Ba2LaAu3O7 (Pmmm)

Ba2LaAu3O7 was derived from Ba2LaCu3O7 (Pmmm) by replacing Cu by Au.

How was it computed?
VASP relaxed the cell in r2SCAN, with PBE PAW potentials (O, Ba_sv_GW, La, Au), a 520 eV cutoff, Gaussian smearing of 0.1 eV. That geometry also served for LDA (Quantum ESPRESSO). A copy was also relaxed with PBEsol (VASP) and the machine-learned potential MACE-MPA-0.

Computing times, on virtual CPUs of a shared Intel Xeon server
Method | k-points | One run
r2SCAN (VASP) | 9×9×3 | not given
r2SCAN (GPAW) | 9×9×3 | 14 min on 8 CPUs
PBEsol (VASP) | 9×9×3 | not given
LDA (Quantum ESPRESSO) | 9×9×3 | not given
LAK (VASP) | 9×9×3 | not given
MACE-MPA-0 | n/a | under 1 s on 1 CPU
One run is the wall time to compute the 13-atom cell from scratch, at fixed geometry with those k-points, plus any analysis of its bands, orbitals and charges, which differs between methods.

A machine-learned potential finds that this structure, once disturbed, distorts and gains at least 14 meV per atom. The density of states is a broadened average over interpolated bands, and can be 20% or more from the value at the Fermi level itself.

Where are the atoms?
The crystal is orthorhombic (Pmmm). Its primitive cell in extended XYZ format, in Å:
13
Lattice="-4.0146 0 0 0 -4.2274 0 0 0 12.5502" pbc="T T T"
O -2.007 -2.114 10.526
O -2.007 0 0
O -2.007 0 4.682
O 0 -2.114 7.727
O -2.007 -2.114 2.024
O -2.007 0 7.868
O 0 -2.114 4.823
Au -2.007 -2.114 4.539
Au -2.007 -2.114 8.011
Au -2.007 -2.114 0
Ba 0 0 2.189
Ba 0 0 10.361
La 0 0 6.275

What does the calculation predict?
Method | Formation energy (eV/atom) | Volume per atom (Å³) | Density of states within 0.4 eV of E_F (states/eV per atom)
r2SCAN | −1.707 | 16.38 | 0.14
PBEsol | −1.588 | 16.01 | 0.17
MACE-MPA-0 | −1.629 | 16.78 | n/a
LDA | n/a | n/a | 0.20

It has no band gap in r2SCAN, and the states at the Fermi level are mainly Au d and O p.

What is known of its stability?
At 0 K, MACE-MPA-0 finds it unstable, with imaginary vibration at the zone centre (down to 176i cm⁻¹).